Computed properties of CrRh2 (Pnma)

The starting structure is a calculated one from the Alexandria database (agm003212301).

Method
Structure relaxed by PBEsol in our DFT code. Relaxed separately: the hybrid HSE06 (our DFT code) and the machine-learned potential MACE-MPA-0.

Computing times, on virtual CPUs of a shared AMD EPYC server
Method | k-points | One run
PBEsol (our DFT code) | 7×8×4 | 64 s on 1 CPU
r2SCAN (our DFT code) | 7×8×4 | 64 s on 1 CPU
TM (VASP) | 7×8×4 | not given
HSE06 (our DFT code) | 7×8×4 | 82 s on 8 CPUs
MACE-MPA-0 | n/a | under 1 s on 1 CPU
One run is the wall time to compute the 12-atom cell from scratch, at fixed geometry with those k-points, plus any analysis of its bands, orbitals and charges, which differs between methods.

The properties listed below are for a state with no moment on Cr. HSE06 tends to make a metal's bands too wide and its moments too large, so a GGA is often nearer to measurement. The density of states is a broadened average over interpolated bands, and can be 20% or more from the value at the Fermi level itself.

Properties
Property | Method and value
Formation energy (eV/atom) | PBEsol gives −0.130, HSE06 gives 0.273, MACE-MPA-0 gives −0.080
Volume per atom (Å³) | PBEsol gives 12.74, HSE06 gives 12.66, MACE-MPA-0 gives 13.38
Bulk modulus (GPa) | PBEsol gives 296, MACE-MPA-0 gives 224
Density of states within 0.4 eV of E_F (states/eV per atom) | PBEsol gives 0.90, HSE06 gives 0.58
Shear modulus (GPa) | PBEsol gives 151, MACE-MPA-0 gives 117
Debye temperature from elasticity (K) | PBEsol gives 522, MACE-MPA-0 gives 463

It has no band gap in PBEsol, and the states at the Fermi level are mainly Cr d and Rh d. It has none in HSE06 either.

Stability
At 0 K, PBEsol finds no imaginary vibration at the zone centre.

Structure
The crystal is orthorhombic (Pnma). Its primitive cell in POSCAR format:
CrRh2
1.0
4.5956 0 0
0 4.1839 0
0 0 7.9531
Cr Rh
4 8
Direct
0.6726 0.25 0.662
0.3274 0.75 0.338
0.8274 0.75 0.162
0.1726 0.25 0.838
0.6534 0.25 0.329
0.3466 0.75 0.671
0.8466 0.75 0.829
0.1534 0.25 0.171
0.668 0.25 0.9923
0.332 0.75 0.0077
0.832 0.75 0.4923
0.168 0.25 0.5077